Relaxed structures: W5Mo3

One point defect at a time was put into W5Mo3: Mo vacancy (site 2 of 2); W vacancy (site 1 of 3); W vacancy (site 2 of 3). The perfect cell has 32 atoms. Its lattice was held, and the atoms relaxed.

W5Mo3 (P4/mmm), relaxed in r2SCAN+rVV10:
{"group": "P4/mmm", "cell": {"a": 3.154, "c": 12.62}, "sites": [["Mo", "1b", 0, 0, 0.5], ["Mo", "2h", 0.5, 0.5, 0.1247], ["W", "1a", 0, 0, 0], ["W", "2g", 0, 0, 0.2498], ["W", "2h", 0.5, 0.5, 0.3751]]}

A neutral Mo vacancy (site 2 of 2) in W5Mo3 (P4/mmm), 32-atom cell, relaxed in r2SCAN:
{"group": "I4mm", "cell": {"a": 6.323, "c": 25.299}, "sites": [["Mo", "2a", 0, 0, 0.189], ["Mo", "2a", 0, 0, 0.3123], ["Mo", "2a", 0, 0, 0.6886], ["Mo", "4b", 0, 0.5, 0.1881], ["Mo", "4b", 0, 0.5, 0.3125], ["Mo", "8c", 0.25, 0.25, 0.9999], ["W", "2a", 0, 0, 0.0625], ["W", "2a", 0, 0, 0.436], ["W", "2a", 0, 0, 0.5624], ["W", "2a", 0, 0, 0.9364], ["W", "4b", 0, 0.5, 0.0624], ["W", "4b", 0, 0.5, 0.4371], ["W", "8c", 0.2476, 0.2476, 0.7506], ["W", "8c", 0.2479, 0.2479, 0.8743], ["W", "8c", 0.2499, 0.2499, 0.6253]]}

A neutral Mo vacancy (site 2 of 2) in W5Mo3 (P4/mmm), 32-atom cell, relaxed in PBEsol:
{"group": "I4mm", "cell": {"a": 6.288, "c": 25.163}, "sites": [["Mo", "2a", 0, 0, 0.1886], ["Mo", "2a", 0, 0, 0.6891], ["Mo", "2a", 0, 0, 0.8123], ["Mo", "4b", 0, 0.5, 0.1881], ["Mo", "4b", 0, 0.5, 0.3124], ["Mo", "8c", 0.25, 0.25, 0.4998], ["W", "2a", 0, 0, 0.0623], ["W", "2a", 0, 0, 0.4365], ["W", "2a", 0, 0, 0.5625], ["W", "2a", 0, 0, 0.936], ["W", "4b", 0, 0.5, 0.0624], ["W", "4b", 0, 0.5, 0.437], ["W", "8c", 0.2474, 0.2474, 0.2507], ["W", "8c", 0.2477, 0.2477, 0.3741], ["W", "8c", 0.25, 0.25, 0.1254]]}

A neutral Mo vacancy (site 2 of 2) in W5Mo3 (P4/mmm), 32-atom cell, relaxed in r2SCAN+rVV10:
{"group": "I4mm", "cell": {"a": 6.308, "c": 25.241}, "sites": [["Mo", "2a", 0, 0, 0.189], ["Mo", "2a", 0, 0, 0.3123], ["Mo", "2a", 0, 0, 0.6886], ["Mo", "4b", 0, 0.5, 0.1881], ["Mo", "4b", 0, 0.5, 0.3125], ["Mo", "8c", 0.25, 0.25, 0.4999], ["W", "2a", 0, 0, 0.0624], ["W", "2a", 0, 0, 0.4361], ["W", "2a", 0, 0, 0.5624], ["W", "2a", 0, 0, 0.9365], ["W", "4b", 0, 0.5, 0.0624], ["W", "4b", 0, 0.5, 0.4371], ["W", "8c", 0.2474, 0.2474, 0.7507], ["W", "8c", 0.2478, 0.2478, 0.8743], ["W", "8c", 0.25, 0.25, 0.6253]]}

A neutral W vacancy (site 1 of 3) in W5Mo3 (P4/mmm), 32-atom cell, relaxed in r2SCAN:
{"group": "I4/mmm", "cell": {"a": 6.323, "c": 25.299}, "sites": [["Mo", "4d", 0, 0.5, 0.25], ["Mo", "4e", 0, 0, 0.2501], ["Mo", "16m", 0.2487, 0.2487, 0.062], ["W", "2b", 0, 0, 0.5], ["W", "4c", 0, 0.5, 0], ["W", "4e", 0, 0, 0.1239], ["W", "4e", 0, 0, 0.3766], ["W", "8g", 0, 0.5, 0.1243], ["W", "16m", 0.2498, 0.2498, 0.1874]]}

A neutral W vacancy (site 1 of 3) in W5Mo3 (P4/mmm), 32-atom cell, relaxed in PBEsol:
{"group": "I4/mmm", "cell": {"a": 6.288, "c": 25.163}, "sites": [["Mo", "4d", 0, 0.5, 0.25], ["Mo", "4e", 0, 0, 0.2501], ["Mo", "16m", 0.2483, 0.2483, 0.0618], ["W", "2b", 0, 0, 0.5], ["W", "4c", 0, 0.5, 0], ["W", "4e", 0, 0, 0.1238], ["W", "4e", 0, 0, 0.3767], ["W", "8g", 0, 0.5, 0.1241], ["W", "16m", 0.2498, 0.2498, 0.1874]]}

A neutral W vacancy (site 1 of 3) in W5Mo3 (P4/mmm), 32-atom cell, relaxed in r2SCAN+rVV10:
{"group": "I4/mmm", "cell": {"a": 6.308, "c": 25.241}, "sites": [["Mo", "4d", 0, 0.5, 0.25], ["Mo", "4e", 0, 0, 0.2501], ["Mo", "16m", 0.2485, 0.2485, 0.062], ["W", "2b", 0, 0, 0.5], ["W", "4c", 0, 0.5, 0], ["W", "4e", 0, 0, 0.1239], ["W", "4e", 0, 0, 0.3766], ["W", "8g", 0, 0.5, 0.1242], ["W", "16m", 0.2498, 0.2498, 0.1874]]}

A neutral W vacancy (site 2 of 3) in W5Mo3 (P4/mmm), 32-atom cell, relaxed in r2SCAN:
{"group": "I4mm", "cell": {"a": 6.323, "c": 25.299}, "sites": [["Mo", "2a", 0, 0, 0.2492], ["Mo", "2a", 0, 0, 0.7487], ["Mo", "4b", 0, 0.5, 0.2496], ["Mo", "8c", 0.2484, 0.2484, 0.0627], ["Mo", "8c", 0.2498, 0.2498, 0.9376], ["W", "2a", 0, 0, 0.0011], ["W", "2a", 0, 0, 0.3753], ["W", "2a", 0, 0, 0.5019], ["W", "2a", 0, 0, 0.6251], ["W", "2a", 0, 0, 0.8751], ["W", "4b", 0, 0.5, 0.0007], ["W", "4b", 0, 0.5, 0.1249], ["W", "4b", 0, 0.5, 0.3753], ["W", "8c", 0.2476, 0.2476, 0.1869], ["W", "8c", 0.2499, 0.2499, 0.3122]]}

A neutral W vacancy (site 2 of 3) in W5Mo3 (P4/mmm), 32-atom cell, relaxed in PBEsol:
{"group": "I4mm", "cell": {"a": 6.288, "c": 25.163}, "sites": [["Mo", "2a", 0, 0, 0.2492], ["Mo", "2a", 0, 0, 0.7486], ["Mo", "4b", 0, 0.5, 0.2495], ["Mo", "8c", 0.2482, 0.2482, 0.0629], ["Mo", "8c", 0.2498, 0.2498, 0.9377], ["W", "2a", 0, 0, 0.0012], ["W", "2a", 0, 0, 0.3754], ["W", "2a", 0, 0, 0.5019], ["W", "2a", 0, 0, 0.625], ["W", "2a", 0, 0, 0.8751], ["W", "4b", 0, 0.5, 0.0008], ["W", "4b", 0, 0.5, 0.1249], ["W", "4b", 0, 0.5, 0.3753], ["W", "8c", 0.2472, 0.2472, 0.1868], ["W", "8c", 0.2499, 0.2499, 0.3121]]}

A neutral W vacancy (site 2 of 3) in W5Mo3 (P4/mmm), 32-atom cell, relaxed in r2SCAN+rVV10:
{"group": "I4mm", "cell": {"a": 6.308, "c": 25.241}, "sites": [["Mo", "2a", 0, 0, 0.2492], ["Mo", "2a", 0, 0, 0.7487], ["Mo", "4b", 0, 0.5, 0.2496], ["Mo", "8c", 0.2483, 0.2483, 0.0628], ["Mo", "8c", 0.2498, 0.2498, 0.9377], ["W", "2a", 0, 0, 0.0011], ["W", "2a", 0, 0, 0.3753], ["W", "2a", 0, 0, 0.5019], ["W", "2a", 0, 0, 0.6251], ["W", "2a", 0, 0, 0.8751], ["W", "4b", 0, 0.5, 0.0007], ["W", "4b", 0, 0.5, 0.1249], ["W", "4b", 0, 0.5, 0.3753], ["W", "8c", 0.2474, 0.2474, 0.1868], ["W", "8c", 0.2499, 0.2499, 0.3122]]}
